Ta5Pd2 (I4/mmm)

The starting structure is a calculated one from the Alexandria database (agm005531825).

Method
Structure relaxed by r2SCAN in the program VASP. Relaxed separately: PBEsol (VASP) and the machine-learned potential PET-MAD-S 1.6.

Computing times, on virtual CPUs of a shared Intel Xeon server
Method | k-points | One run
r2SCAN (VASP) | 10×10×10 | 5.3 min on 2 CPUs
PBEsol (VASP) | 10×10×10 | 3 min on 1 CPU
MS1 (VASP) | 10×10×10 | 8.1 min on 1 CPU
SCAN (VASP) | 10×10×10 | 11 min on 1 CPU
PET-MAD-S 1.6 | n/a | under 1 s on 1 CPU
One run is the wall time to compute the 7-atom cell from scratch, at fixed geometry with those k-points, plus any analysis of its bands, orbitals and charges, which differs between methods.

The density of states is a broadened average over interpolated bands, and can be 20% or more from the value at the Fermi level itself.

Structure
Tetragonal, I4/mmm (No. 139), with a = 3.286 Å, c = 22.215 Å
Pd 4e (0, 0, 0.2863)
Ta 2a (0, 0, 0), 4e (0, 0, 0.1504), 4e (0, 0, 0.4258)

Properties
Property | r2SCAN | PBEsol | PET-MAD-S 1.6
Formation energy (eV/atom) | −0.227 | −0.225 | −0.199
Volume per atom (Å³) | 17.14 | 16.76 | 17.13
Bulk modulus (GPa) | n/a | 216 | 161
Density of states at E_F (states/eV per atom) | 0.79 | 0.82 | n/a
Highest phonon at Γ (cm⁻¹) | n/a | 189 | 174

It has no band gap in r2SCAN, and the states at the Fermi level are mainly Ta d.

Stability
At 0 K, PBEsol finds no imaginary vibration at the zone centre.